Relaxed structures: CdO

Films of CdO with (001) faces were cut to different thicknesses. Each has the bulk's composition, and bare surfaces. The in-plane lattice was held at the bulk's, and all atoms relaxed.

The (001) surface of CdO (Fm-3m), 4.7 Å film, relaxed in PBEsol (Quantum ESPRESSO):
4
Lattice="3.3254 0 0 0 3.3254 0 0 0 15.3536" pbc="T T F"
O 0 0 6.492
Cd 1.663 1.663 6.525
Cd 0 0 8.829
O 1.663 1.663 8.861

The (001) surface of CdO (Fm-3m), 4.7 Å film, relaxed in RPBE (SIESTA):
4
Lattice="3.4192 0 0 0 3.4192 0 0 0 15.3536" pbc="T T F"
O 0 0 6.461
Cd 1.71 1.71 6.499
Cd 0 0 8.855
O 1.71 1.71 8.893

The (001) surface of CdO (Fm-3m), 7.1 Å film, relaxed in PBEsol (Quantum ESPRESSO):
6
Lattice="3.3254 0 0 0 3.3254 0 0 0 17.7072" pbc="T T F"
O 0 0 6.501
Cd 1.663 1.663 6.521
Cd 0 0 8.854
O 1.663 1.663 8.854
O 0 0 11.206
Cd 1.663 1.663 11.186

The (001) surface of CdO (Fm-3m), 7.1 Å film, relaxed in RPBE (SIESTA):
6
Lattice="3.4192 0 0 0 3.4192 0 0 0 17.7072" pbc="T T F"
O 0 0 6.441
Cd 1.71 1.71 6.462
Cd 0 0 8.854
O 1.71 1.71 8.854
Cd 1.71 1.71 11.245
O 0 0 11.267

The (001) surface of CdO (Fm-3m), 9.4 Å film, relaxed in PBEsol (Quantum ESPRESSO):
8
Lattice="3.3254 0 0 0 3.3254 0 0 0 20.0607" pbc="T T F"
O 0 0 6.499
Cd 1.663 1.663 6.522
Cd 0 0 8.85
O 1.663 1.663 8.859
O 0 0 11.202
Cd 1.663 1.663 11.211
Cd 0 0 13.538
O 1.663 1.663 13.561

The (001) surface of CdO (Fm-3m), 9.4 Å film, relaxed in RPBE (SIESTA):
8
Lattice="3.4192 0 0 0 3.4192 0 0 0 20.0607" pbc="T T F"
O 0 0 6.407
Cd 1.71 1.71 6.432
Cd 0 0 8.815
O 1.71 1.71 8.828
O 0 0 11.233
Cd 1.71 1.71 11.246
Cd 0 0 13.629
O 1.71 1.71 13.654

The (001) surface of CdO (Fm-3m), 11.8 Å film, relaxed in PBEsol (Quantum ESPRESSO):
10
Lattice="3.3254 0 0 0 3.3254 0 0 0 22.4143" pbc="T T F"
O 0 0 6.5
Cd 1.663 1.663 6.522
Cd 0 0 8.851
O 1.663 1.663 8.858
O 0 0 11.207
Cd 1.663 1.663 11.207
Cd 0 0 13.563
O 1.663 1.663 13.557
O 0 0 15.915
Cd 1.663 1.663 15.893

The (001) surface of CdO (Fm-3m), 11.8 Å film, relaxed in RPBE (SIESTA):
10
Lattice="3.4192 0 0 0 3.4192 0 0 0 22.4143" pbc="T T F"
O 0 0 6.376
Cd 1.71 1.71 6.4
Cd 0 0 8.785
O 1.71 1.71 8.795
O 0 0 11.207
Cd 1.71 1.71 11.207
Cd 0 0 13.63
O 1.71 1.71 13.619
O 0 0 16.038
Cd 1.71 1.71 16.014
